Relaxed structures: C8H20AsLiO4

Hydrostatic pressure was applied to C8H20AsLiO4. The atoms and the lattice relaxed at each pressure.

C8H20AsLiO4 (C2/c), spin-polarized, relaxed in r2SCAN+D3(BJ) (doubtful: two programs disagree under rVV10):
{"group": "C2/c", "cell": {"a": 12.829, "b": 8.005, "c": 11.888, "beta": 96.19}, "sites": [["As", "4e", 0, 0.2795, 0.75], ["C", "8f", 0.078, 0.2327, 0.0616], ["C", "8f", 0.099, 0.3059, 0.4385], ["C", "8f", 0.1576, 0.1055, 0.1069], ["C", "8f", 0.2321, 0.0137, 0.778], ["H", "8f", 0.0729, 0.2371, 0.9687], ["H", "8f", 0.079, 0.4262, 0.3976], ["H", "8f", 0.0983, 0.3573, 0.0956], ["H", "8f", 0.1057, 0.3204, 0.5308], ["H", "8f", 0.1378, 0.0178, 0.5702], ["H", "8f", 0.1725, 0.2609, 0.4121], ["H", "8f", 0.1886, 0.4713, 0.7346], ["H", "8f", 0.2191, 0.1398, 0.744], ["H", "8f", 0.2226, 0.0156, 0.868], ["H", "8f", 0.236, 0.1415, 0.0863], ["Li", "4e", 0, 0.0644, 0.25], ["O", "8f", 0.0206, 0.1849, 0.4037], ["O", "8f", 0.1559, 0.0989, 0.2261]]}

C8H20AsLiO4 (C2/c), spin-polarized, relaxed in rVV10 (doubtful: two programs disagree under rVV10):
{"group": "C2/c", "cell": {"a": 12.839, "b": 8.035, "c": 11.856, "beta": 96.29}, "sites": [["As", "4e", 0, 0.2849, 0.75], ["C", "8f", 0.0778, 0.2338, 0.0599], ["C", "8f", 0.1013, 0.3076, 0.4393], ["C", "8f", 0.1578, 0.1055, 0.1046], ["C", "8f", 0.2333, 0.017, 0.7781], ["H", "8f", 0.0721, 0.2391, 0.9659], ["H", "8f", 0.0809, 0.4275, 0.3969], ["H", "8f", 0.0982, 0.3584, 0.0947], ["H", "8f", 0.1083, 0.3234, 0.5324], ["H", "8f", 0.1376, 0.0177, 0.5671], ["H", "8f", 0.175, 0.2612, 0.4126], ["H", "8f", 0.1868, 0.4757, 0.7354], ["H", "8f", 0.2189, 0.1435, 0.7442], ["H", "8f", 0.2243, 0.0174, 0.8691], ["H", "8f", 0.2367, 0.1418, 0.084], ["Li", "4e", 0, 0.0661, 0.25], ["O", "8f", 0.0219, 0.1851, 0.405], ["O", "8f", 0.1565, 0.0976, 0.2257]]}

C8H20AsLiO4 (C2/c), at 3 GPa, spin-polarized, relaxed in r2SCAN+D3(BJ):
{"group": "C2/c", "cell": {"a": 12.007, "b": 7.471, "c": 11.33, "beta": 93.44}, "sites": [["As", "4e", 0, 0.2942, 0.75], ["C", "8f", 0.0862, 0.2215, 0.0484], ["C", "8f", 0.0994, 0.3133, 0.4442], ["C", "8f", 0.1689, 0.0917, 0.1032], ["C", "8f", 0.2344, 0.0194, 0.7881], ["H", "8f", 0.0751, 0.4384, 0.399], ["H", "8f", 0.084, 0.2136, 0.9514], ["H", "8f", 0.1034, 0.3327, 0.5403], ["H", "8f", 0.1065, 0.3585, 0.076], ["H", "8f", 0.1492, 0.0447, 0.5734], ["H", "8f", 0.1786, 0.485, 0.7266], ["H", "8f", 0.1798, 0.2702, 0.4157], ["H", "8f", 0.217, 0.1562, 0.7589], ["H", "8f", 0.2196, 0.0083, 0.8816], ["H", "8f", 0.2462, 0.3743, 0.9198], ["Li", "4e", 0, 0.0665, 0.25], ["O", "8f", 0.0206, 0.1771, 0.412], ["O", "8f", 0.1607, 0.1019, 0.2272]]}

C8H20AsLiO4 (C2/c), at 3 GPa, spin-polarized, relaxed in rVV10:
{"group": "C2/c", "cell": {"a": 12.017, "b": 7.556, "c": 11.381, "beta": 93.59}, "sites": [["As", "4e", 0, 0.2947, 0.75], ["C", "8f", 0.0871, 0.2198, 0.0471], ["C", "8f", 0.1001, 0.3157, 0.444], ["C", "8f", 0.1696, 0.0897, 0.1024], ["C", "8f", 0.2357, 0.02, 0.7899], ["H", "8f", 0.0747, 0.4397, 0.3983], ["H", "8f", 0.0838, 0.2102, 0.9498], ["H", "8f", 0.1042, 0.3353, 0.5404], ["H", "8f", 0.1086, 0.3563, 0.0735], ["H", "8f", 0.1487, 0.0462, 0.5736], ["H", "8f", 0.1766, 0.4885, 0.7258], ["H", "8f", 0.1809, 0.2728, 0.4153], ["H", "8f", 0.2161, 0.1564, 0.7624], ["H", "8f", 0.2215, 0.0049, 0.8835], ["H", "8f", 0.245, 0.3783, 0.9209], ["Li", "4e", 0, 0.0695, 0.25], ["O", "8f", 0.0209, 0.1782, 0.412], ["O", "8f", 0.162, 0.1019, 0.2275]]}

C8H20AsLiO4 (C2/c), at 6 GPa, spin-polarized, relaxed in r2SCAN+D3(BJ):
{"group": "C2/c", "cell": {"a": 11.709, "b": 7.222, "c": 11.047, "beta": 92.82}, "sites": [["As", "4e", 0, 0.2999, 0.75], ["C", "8f", 0.0874, 0.2187, 0.0439], ["C", "8f", 0.1014, 0.3162, 0.4459], ["C", "8f", 0.1719, 0.0875, 0.1019], ["C", "8f", 0.2351, 0.0219, 0.7926], ["H", "8f", 0.0751, 0.4439, 0.3985], ["H", "8f", 0.0859, 0.2074, 0.9447], ["H", "8f", 0.1049, 0.3382, 0.5442], ["H", "8f", 0.1073, 0.3611, 0.0704], ["H", "8f", 0.1526, 0.0546, 0.5741], ["H", "8f", 0.1754, 0.4927, 0.7252], ["H", "8f", 0.1842, 0.2734, 0.4163], ["H", "8f", 0.2139, 0.1636, 0.7663], ["H", "8f", 0.221, 0.0034, 0.8882], ["H", "8f", 0.241, 0.3777, 0.9219], ["Li", "4e", 0, 0.0665, 0.25], ["O", "8f", 0.022, 0.1733, 0.4149], ["O", "8f", 0.1617, 0.103, 0.2285]]}

C8H20AsLiO4 (C2/c), at 6 GPa, spin-polarized, relaxed in rVV10:
{"group": "C2/c", "cell": {"a": 11.728, "b": 7.303, "c": 11.129, "beta": 92.98}, "sites": [["As", "4e", 0, 0.2975, 0.75], ["C", "8f", 0.089, 0.2157, 0.0428], ["C", "8f", 0.1008, 0.319, 0.4455], ["C", "8f", 0.1729, 0.0844, 0.1019], ["C", "8f", 0.2365, 0.021, 0.7951], ["H", "8f", 0.0736, 0.4451, 0.3972], ["H", "8f", 0.0863, 0.202, 0.9438], ["H", "8f", 0.104, 0.3417, 0.5437], ["H", "8f", 0.1104, 0.3577, 0.0674], ["H", "8f", 0.1521, 0.0573, 0.5758], ["H", "8f", 0.1733, 0.4937, 0.7231], ["H", "8f", 0.1842, 0.2766, 0.4164], ["H", "8f", 0.2139, 0.1623, 0.7707], ["H", "8f", 0.2226, 0.0018, 0.3903], ["H", "8f", 0.2394, 0.3835, 0.9219], ["Li", "4e", 0, 0.0702, 0.25], ["O", "8f", 0.0217, 0.1743, 0.4147], ["O", "8f", 0.1631, 0.1034, 0.229]]}

C8H20AsLiO4 (C2/c), at 9 GPa, spin-polarized, relaxed in r2SCAN+D3(BJ):
{"group": "C2/c", "cell": {"a": 11.526, "b": 7.037, "c": 10.854, "beta": 92.36}, "sites": [["As", "4e", 0, 0.3062, 0.75], ["C", "8f", 0.0871, 0.2195, 0.0415], ["C", "8f", 0.1043, 0.3166, 0.4468], ["C", "8f", 0.1732, 0.0872, 0.1005], ["C", "8f", 0.2344, 0.0253, 0.7938], ["H", "8f", 0.0774, 0.4467, 0.3982], ["H", "8f", 0.0861, 0.2085, 0.9407], ["H", "8f", 0.1056, 0.3657, 0.0688], ["H", "8f", 0.1077, 0.34, 0.5467], ["H", "8f", 0.1542, 0.0589, 0.5735], ["H", "8f", 0.1743, 0.4998, 0.7259], ["H", "8f", 0.1883, 0.2725, 0.4164], ["H", "8f", 0.21, 0.1695, 0.7676], ["H", "8f", 0.2211, 0.0048, 0.891], ["H", "8f", 0.2385, 0.3769, 0.9238], ["Li", "4e", 0, 0.0654, 0.25], ["O", "8f", 0.0238, 0.1703, 0.4167], ["O", "8f", 0.162, 0.1047, 0.229]]}

C8H20AsLiO4 (C2/c), at 9 GPa, spin-polarized, relaxed in rVV10:
{"group": "C2/c", "cell": {"a": 11.567, "b": 7.107, "c": 10.947, "beta": 92.45}, "sites": [["As", "4e", 0, 0.3062, 0.75], ["C", "8f", 0.088, 0.2182, 0.0409], ["C", "8f", 0.1046, 0.3185, 0.4465], ["C", "8f", 0.1736, 0.0855, 0.1001], ["C", "8f", 0.235, 0.0257, 0.7951], ["H", "8f", 0.0771, 0.4478, 0.3976], ["H", "8f", 0.0859, 0.2058, 0.9403], ["H", "8f", 0.1073, 0.3641, 0.0671], ["H", "8f", 0.1078, 0.3419, 0.5462], ["H", "8f", 0.1536, 0.0602, 0.5741], ["H", "8f", 0.1733, 0.4977, 0.2248], ["H", "8f", 0.1888, 0.2744, 0.4161], ["H", "8f", 0.2091, 0.1693, 0.7702], ["H", "8f", 0.222, 0.002, 0.8919], ["H", "8f", 0.2377, 0.3803, 0.9244], ["Li", "4e", 0, 0.0681, 0.25], ["O", "8f", 0.0239, 0.1712, 0.4163], ["O", "8f", 0.1629, 0.105, 0.2291]]}

C8H20AsLiO4 (C2/c), at 12 GPa, spin-polarized, relaxed in r2SCAN+D3(BJ):
{"group": "C2/c", "cell": {"a": 11.393, "b": 6.893, "c": 10.701, "beta": 91.98}, "sites": [["As", "4e", 0, 0.3115, 0.75], ["C", "8f", 0.0872, 0.2196, 0.0399], ["C", "8f", 0.1059, 0.317, 0.4476], ["C", "8f", 0.1743, 0.0863, 0.0999], ["C", "8f", 0.2342, 0.0272, 0.7954], ["H", "8f", 0.0782, 0.449, 0.398], ["H", "8f", 0.0866, 0.2088, 0.9378], ["H", "8f", 0.1046, 0.3687, 0.0681], ["H", "8f", 0.1088, 0.3415, 0.5488], ["H", "8f", 0.1556, 0.0631, 0.5737], ["H", "8f", 0.1735, 0.4949, 0.2266], ["H", "8f", 0.1909, 0.2727, 0.4165], ["H", "8f", 0.2071, 0.1736, 0.7706], ["H", "8f", 0.2225, 0.0032, 0.894], ["H", "8f", 0.2365, 0.3769, 0.9248], ["Li", "4e", 0, 0.0641, 0.25], ["O", "8f", 0.0248, 0.1676, 0.4179], ["O", "8f", 0.1621, 0.1059, 0.2298]]}

C8H20AsLiO4 (C2/c), at 12 GPa, spin-polarized, relaxed in rVV10:
{"group": "C2/c", "cell": {"a": 11.445, "b": 6.958, "c": 10.791, "beta": 92.11}, "sites": [["As", "4e", 0, 0.311, 0.75], ["C", "8f", 0.088, 0.2179, 0.0393], ["C", "8f", 0.1059, 0.3188, 0.4473], ["C", "8f", 0.1747, 0.0845, 0.0996], ["C", "8f", 0.2348, 0.0275, 0.7968], ["H", "8f", 0.0777, 0.45, 0.3974], ["H", "8f", 0.0864, 0.2054, 0.9374], ["H", "8f", 0.1063, 0.3669, 0.0661], ["H", "8f", 0.1087, 0.3433, 0.5484], ["H", "8f", 0.1551, 0.0647, 0.5745], ["H", "8f", 0.1728, 0.4916, 0.226], ["H", "8f", 0.191, 0.2745, 0.4164], ["H", "8f", 0.2056, 0.1732, 0.7739], ["H", "8f", 0.2239, 0.0006, 0.3948], ["H", "8f", 0.2358, 0.3802, 0.9253], ["Li", "4e", 0, 0.0669, 0.25], ["O", "8f", 0.0248, 0.1683, 0.4176], ["O", "8f", 0.163, 0.1062, 0.2299]]}
